Trigonal NaLiVF6 from first principles

NaLiVF6 was derived from Li2TiF6 (P-31m) by replacing 50% of the Li by Na in an ordered pattern, then replacing Ti by V.

How was it computed?
We optimised the atoms and lattice with plane-wave r2SCAN in VASP, keeping the symmetry. For comparison we relaxed it with PBEsol (VASP), the machine-learned potential PET-OMat-S and OFR2 (VASP).

Computing times, on virtual CPUs of a shared Intel Xeon server
Method | k-points | One run
r2SCAN (VASP) | 7×7×7 | 4.9 min on 4 CPUs
PBEsol (VASP) | 7×7×7 | 3.2 min on 2 CPUs
r2SCAN+SOC (VASP) | 7×7×7 | 11 min on 16 CPUs
OFR2 (VASP) | 7×7×7 | 2.8 min on 2 CPUs
PET-OMat-S | n/a | under 1 s on 1 CPU
One run is the wall time to compute the 9-atom cell from scratch, at fixed geometry with those k-points, plus any analysis of its bands, orbitals and charges, which differs between methods.

r2SCAN often misses the gap of magnetic compounds like this one. OFR2 is an orbital-free form of r2SCAN, made for metals, which takes the density's Laplacian in place of the kinetic energy density. The density of states is a broadened average over interpolated bands, and can be 20% or more from the value at the Fermi level itself. The spins were started parallel, and another order may lie lower.

What does the calculation predict?
Property | r2SCAN | PBEsol | PET-OMat-S | OFR2
Formation energy (eV/atom) | −3.144 | −2.878 | n/a | −2.876
Spin moment per atom (μB) | 0.11 | 0.11 | n/a | 0.11
Volume per atom (Å³) | 11.08 | 11.34 | 11.95 | 11.09
Density of states at E_F (states/eV per atom) | 0.85 | 0.84 | n/a | 0.85

It has no band gap in r2SCAN, and the states at the Fermi level are mainly V d. The hybrid HSE06 in the program VASP has no result, as it failed a test of convergence.

What is known of its stability?
At 0 K, PET-OMat-S finds it unstable against strain.

Where are the atoms?
data_NaLiVF6
_symmetry_space_group_name_H-M 'P312'
_symmetry_Int_Tables_number 149
_cell_length_a 5.061
_cell_length_b 5.061
_cell_length_c 4.496
_cell_angle_alpha 90
_cell_angle_beta 90
_cell_angle_gamma 120
loop_
_atom_site_label
_atom_site_fract_x
_atom_site_fract_y
_atom_site_fract_z
Na1 0.3333 0.6667 0
Li1 0.6667 0.3333 0
F1 0.3104 0.0225 0.2616
V1 0 0 0.5